Relaxed structures: MoC

In MoC, one Mo atom in 18 was replaced by In, Hf or Bi. All runs used one cell of 36 atoms, in which the atoms and the lattice relaxed.

MoC (P-6m2), relaxed in HSEsol:
{"group": "P-6m2", "cell": {"a": 2.874, "c": 2.791}, "sites": [["C", "1f", "2/3", "1/3", 0.5], ["Mo", "1a", 0, 0, 0]]}

In substituting for Mo in MoC (P-6m2), 1 in 18, relaxed in r2SCAN:
{"group": "R3m", "cell": {"a": 8.794, "c": 16.926}, "sites": [["C", "9b", 0.0933, 0.5467, 0.4125], ["C", "9b", 0.0938, 0.5469, 0.588], ["C", "9b", 0.1104, 0.2208, 0.4173], ["C", "9b", 0.1107, 0.2214, 0.5834], ["C", "9b", 0.111, 0.5555, 0.7499], ["C", "9b", 0.111, 0.222, 0.2489], ["In", "3a", 0, 0, 0.8336], ["Mo", "3a", 0, 0, 0.1661], ["Mo", "3a", 0, 0, 0.333], ["Mo", "3a", 0, 0, 0.5005], ["Mo", "3a", 0, 0, 0.6688], ["Mo", "3a", 0, 0, 0.9987], ["Mo", "18c", 0.0008, 0.3372, 0.8333], ["Mo", "18c", 0.0017, 0.3343, 0]]}

In substituting for Mo in MoC (P-6m2), 1 in 18, relaxed in PBEsol:
{"group": "R3m", "cell": {"a": 8.733, "c": 16.852}, "sites": [["C", "9b", 0.0926, 0.5463, 0.746], ["C", "9b", 0.0931, 0.5466, 0.9211], ["C", "9b", 0.1103, 0.2207, 0.7506], ["C", "9b", 0.1106, 0.2212, 0.9169], ["C", "9b", 0.1108, 0.2217, 0.5824], ["C", "9b", 0.111, 0.222, 0.4164], ["In", "3a", 0, 0, 0.1669], ["Mo", "3a", 0, 0, 0.0023], ["Mo", "3a", 0, 0, 0.3318], ["Mo", "3a", 0, 0, 0.4994], ["Mo", "3a", 0, 0, 0.6663], ["Mo", "3a", 0, 0, 0.8339], ["Mo", "18c", 0.0007, 0.3369, 0.1666], ["Mo", "18c", 0.0017, 0.3344, 0.3333]]}

In substituting for Mo in MoC (P-6m2), 1 in 18, relaxed in HSE06:
{"group": "R3m", "cell": {"a": 8.725, "c": 16.833}, "sites": [["C", "9b", 0.0928, 0.5464, 0.4124], ["C", "9b", 0.0932, 0.5466, 0.5881], ["C", "9b", 0.1103, 0.2206, 0.4174], ["C", "9b", 0.1106, 0.2212, 0.5834], ["C", "9b", 0.1109, 0.5555, 0.7499], ["C", "9b", 0.1111, 0.2222, 0.2488], ["In", "3a", 0, 0, 0.8336], ["Mo", "3a", 0, 0, 0.1661], ["Mo", "3a", 0, 0, 0.3328], ["Mo", "3a", 0, 0, 0.5004], ["Mo", "3a", 0, 0, 0.669], ["Mo", "3a", 0, 0, 0.9987], ["Mo", "18c", 0.001, 0.337, 0.8333], ["Mo", "18c", 0.0017, 0.3343, 0]]}

In substituting for Mo in MoC (P-6m2), 1 in 18, relaxed in HSEsol:
{"group": "R3m", "cell": {"a": 8.681, "c": 16.764}, "sites": [["C", "9b", 0.0928, 0.5464, 0.7459], ["C", "9b", 0.0932, 0.5466, 0.9213], ["C", "9b", 0.1103, 0.2206, 0.7507], ["C", "9b", 0.1106, 0.2212, 0.9168], ["C", "9b", 0.111, 0.5555, 0.0832], ["C", "9b", 0.1111, 0.2222, 0.5822], ["In", "3a", 0, 0, 0.167], ["Mo", "3a", 0, 0, 0.0025], ["Mo", "3a", 0, 0, 0.3319], ["Mo", "3a", 0, 0, 0.4994], ["Mo", "3a", 0, 0, 0.6662], ["Mo", "3a", 0, 0, 0.8338], ["Mo", "18c", 0.001, 0.3368, 0.1666], ["Mo", "18c", 0.0017, 0.3343, 0.3333]]}

Hf substituting for Mo in MoC (P-6m2), 1 in 18, relaxed in r2SCAN:
{"group": "R3m", "cell": {"a": 8.777, "c": 16.948}, "sites": [["C", "9b", 0.105, 0.5525, 0.4132], ["C", "9b", 0.1055, 0.5527, 0.5869], ["C", "9b", 0.1105, 0.5552, 0.7503], ["C", "9b", 0.1105, 0.5553, 0.2496], ["C", "9b", 0.1107, 0.2214, 0.4169], ["C", "9b", 0.1109, 0.2217, 0.2498], ["Hf", "3a", 0, 0, 0.8332], ["Mo", "3a", 0, 0, 0.0007], ["Mo", "3a", 0, 0, 0.1668], ["Mo", "3a", 0, 0, 0.3333], ["Mo", "3a", 0, 0, 0.4999], ["Mo", "3a", 0, 0, 0.666], ["Mo", "18c", 0, 0.3356, 0.8333], ["Mo", "18c", 0.0011, 0.3335, 0]]}

Hf substituting for Mo in MoC (P-6m2), 1 in 18, relaxed in PBEsol:
{"group": "R3m", "cell": {"a": 8.716, "c": 16.877}, "sites": [["C", "9b", 0.1047, 0.5524, 0.4134], ["C", "9b", 0.1052, 0.5526, 0.5866], ["C", "9b", 0.1105, 0.5553, 0.2497], ["C", "9b", 0.1106, 0.5553, 0.7502], ["C", "9b", 0.1107, 0.2215, 0.4169], ["C", "9b", 0.1108, 0.2216, 0.2498], ["Hf", "3a", 0, 0, 0.8332], ["Mo", "3a", 0, 0, 0.0006], ["Mo", "3a", 0, 0, 0.1668], ["Mo", "3a", 0, 0, 0.3333], ["Mo", "3a", 0, 0, 0.4999], ["Mo", "3a", 0, 0, 0.6661], ["Mo", "18c", 0.0002, 0.3356, 0.8333], ["Mo", "18c", 0.0011, 0.3336, 0]]}

Hf substituting for Mo in MoC (P-6m2), 1 in 18, relaxed in HSE06:
{"group": "R3m", "cell": {"a": 8.713, "c": 16.854}, "sites": [["C", "9b", 0.1045, 0.5522, 0.7463], ["C", "9b", 0.1049, 0.5525, 0.9205], ["C", "9b", 0.1102, 0.5551, 0.0836], ["C", "9b", 0.1106, 0.5553, 0.5829], ["C", "9b", 0.1106, 0.2212, 0.7503], ["C", "9b", 0.1109, 0.2218, 0.583], ["Hf", "3a", 0, 0, 0.1666], ["Mo", "3a", 0, 0, 0.3341], ["Mo", "3a", 0, 0, 0.5001], ["Mo", "3a", 0, 0, 0.6666], ["Mo", "3a", 0, 0, 0.8332], ["Mo", "3a", 0, 0, 0.9993], ["Mo", "18c", 0.0001, 0.3357, 0.1667], ["Mo", "18c", 0.0011, 0.3335, 0.3333]]}

Hf substituting for Mo in MoC (P-6m2), 1 in 18, relaxed in HSEsol:
{"group": "R3m", "cell": {"a": 8.669, "c": 16.786}, "sites": [["C", "9b", 0.1045, 0.5523, 0.7464], ["C", "9b", 0.105, 0.5525, 0.9204], ["C", "9b", 0.1102, 0.5551, 0.0836], ["C", "9b", 0.1106, 0.5553, 0.583], ["C", "9b", 0.1106, 0.2213, 0.7503], ["C", "9b", 0.1109, 0.2218, 0.583], ["Hf", "3a", 0, 0, 0.1666], ["Mo", "3a", 0, 0, 0.3341], ["Mo", "3a", 0, 0, 0.5001], ["Mo", "3a", 0, 0, 0.6666], ["Mo", "3a", 0, 0, 0.8332], ["Mo", "3a", 0, 0, 0.9994], ["Mo", "18c", 0.0001, 0.3356, 0.1667], ["Mo", "18c", 0.0011, 0.3335, 0.3333]]}

Bi substituting for Mo in MoC (P-6m2), 1 in 18, relaxed in r2SCAN:
{"group": "R3m", "cell": {"a": 8.818, "c": 17.011}, "sites": [["Bi", "3a", 0, 0, 0.8332], ["C", "9b", 0.0899, 0.5449, 0.4105], ["C", "9b", 0.09, 0.545, 0.59], ["C", "9b", 0.1102, 0.2204, 0.417], ["C", "9b", 0.1105, 0.221, 0.583], ["C", "9b", 0.1107, 0.2213, 0.249], ["C", "9b", 0.111, 0.222, 0.0838], ["Mo", "3a", 0, 0, 0.001], ["Mo", "3a", 0, 0, 0.1665], ["Mo", "3a", 0, 0, 0.3332], ["Mo", "3a", 0, 0, 0.5001], ["Mo", "3a", 0, 0, 0.6659], ["Mo", "18c", 0.0022, 0.3354, 0], ["Mo", "18c", 0.0055, 0.3335, 0.1666]]}

Bi substituting for Mo in MoC (P-6m2), 1 in 18, relaxed in PBEsol:
{"group": "R3m", "cell": {"a": 8.76, "c": 16.924}, "sites": [["Bi", "3a", 0, 0, 0.1666], ["C", "9b", 0.0889, 0.5445, 0.7443], ["C", "9b", 0.0891, 0.5445, 0.9228], ["C", "9b", 0.1102, 0.2203, 0.7504], ["C", "9b", 0.1105, 0.221, 0.5825], ["C", "9b", 0.1105, 0.221, 0.9166], ["C", "9b", 0.1109, 0.2217, 0.4167], ["Mo", "3a", 0, 0, 0.3338], ["Mo", "3a", 0, 0, 0.4996], ["Mo", "3a", 0, 0, 0.6666], ["Mo", "3a", 0, 0, 0.8336], ["Mo", "3a", 0, 0, 0.9998], ["Mo", "18c", 0.0021, 0.3355, 0.3334], ["Mo", "18c", 0.0056, 0.3336, 0.4999]]}

Bi substituting for Mo in MoC (P-6m2), 1 in 18, relaxed in HSE06:
{"group": "R3m", "cell": {"a": 8.751, "c": 16.887}, "sites": [["Bi", "3a", 0, 0, 0.8332], ["C", "9b", 0.0887, 0.5443, 0.5896], ["C", "9b", 0.0888, 0.5444, 0.411], ["C", "9b", 0.1102, 0.2203, 0.4171], ["C", "9b", 0.1103, 0.2206, 0.5833], ["C", "9b", 0.1105, 0.221, 0.249], ["C", "9b", 0.1108, 0.2215, 0.0834], ["Mo", "3a", 0, 0, 0.0001], ["Mo", "3a", 0, 0, 0.1663], ["Mo", "3a", 0, 0, 0.3332], ["Mo", "3a", 0, 0, 0.5002], ["Mo", "3a", 0, 0, 0.6669], ["Mo", "18c", 0.0022, 0.3355, 0], ["Mo", "18c", 0.0059, 0.3336, 0.1666]]}

Bi substituting for Mo in MoC (P-6m2), 1 in 18, relaxed in HSEsol:
{"group": "R3m", "cell": {"a": 8.708, "c": 16.815}, "sites": [["Bi", "3a", 0, 0, 0.8332], ["C", "9b", 0.0887, 0.5443, 0.5893], ["C", "9b", 0.0888, 0.5444, 0.4112], ["C", "9b", 0.1102, 0.2203, 0.4171], ["C", "9b", 0.1103, 0.2207, 0.5834], ["C", "9b", 0.1104, 0.2209, 0.2491], ["C", "9b", 0.1107, 0.2215, 0.0833], ["Mo", "3a", 0, 0, 0.1662], ["Mo", "3a", 0, 0, 0.3332], ["Mo", "3a", 0, 0, 0.5003], ["Mo", "3a", 0, 0, 0.6671], ["Mo", "3a", 0, 0, 0.9998], ["Mo", "18c", 0.0022, 0.3355, 0], ["Mo", "18c", 0.0058, 0.3336, 0.1666]]}
